Crystal record: TlNa2AgO2 (I4mm)

This crystal was built from KNa2CuO2 (I4mm) by replacing Cu by Ag, then replacing K by Tl.

Method
PBEsol: plane-wave DFT (our DFT code), gave the structure
HSE06@PBE: hybrid DFT (GPAW), at the PBEsol geometry
MACE-MPA-0+D3(BJ): machine-learned potential, relaxed for itself

Computing times, on virtual CPUs of a shared Intel Xeon (Granite Rapids) server
Method | k-points | One run
PBEsol (our DFT code) | 6×6×6 | 21 s on 1 CPU
r2SCAN+D4 (our DFT code) | 6×6×6 | 89 s on 1 CPU
HSE06@PBE (GPAW) | 3×3×3 | not given
MACE-MPA-0+D3(BJ) | n/a | 1.3 s on 1 CPU
One run is the wall time to compute the 6-atom cell from scratch, at fixed geometry with those k-points, plus any analysis of its bands, orbitals and charges, which differs between methods.

A machine-learned potential finds that this structure, once disturbed, distorts and gains at least 19 meV per atom. Spin-orbit coupling is left out of the properties listed below, though the crystal holds Tl.

Structure
The crystal is tetragonal (I4mm). Its primitive cell in extended XYZ format, in Å:
6
Lattice="0 -4.4944 0 -4.4944 0 0 2.2472 -2.2472 -5.1309" pbc="T T T"
O -2.247 -2.247 -3.178
O 0 -4.494 -2.073
Na -2.247 -4.494 -2.294
Na 0 -2.247 -2.294
Tl 0 -4.494 -4.449
Ag 0 -4.494 -0.029

Na has 4 O at 2.26 to 2.41 Å.

Properties
Band gap (eV): PBEsol gives 0.69, HSE06@PBE gives 0.96
Formation energy (eV/atom): PBEsol gives −0.812, MACE-MPA-0+D3(BJ) gives −0.942
Volume per atom (Å³): PBEsol gives 17.27, MACE-MPA-0+D3(BJ) gives 17.37
Bulk modulus (GPa): PBEsol gives 39
Harmonic-mean electron mass (m_e): PBEsol gives 0.774
Harmonic-mean hole mass (m_e): PBEsol gives 0.58

In PBEsol the gap is indirect; the conduction edge is mainly Tl p and O p. Local-orbital PBE in the program SIESTA disagrees on the harmonic-mean hole mass, giving 1.13 m_e.

Stability
At 0 K, PBEsol finds no imaginary vibration at the zone centre, though MACE-MPA-0+D3(BJ) finds it unstable against strain.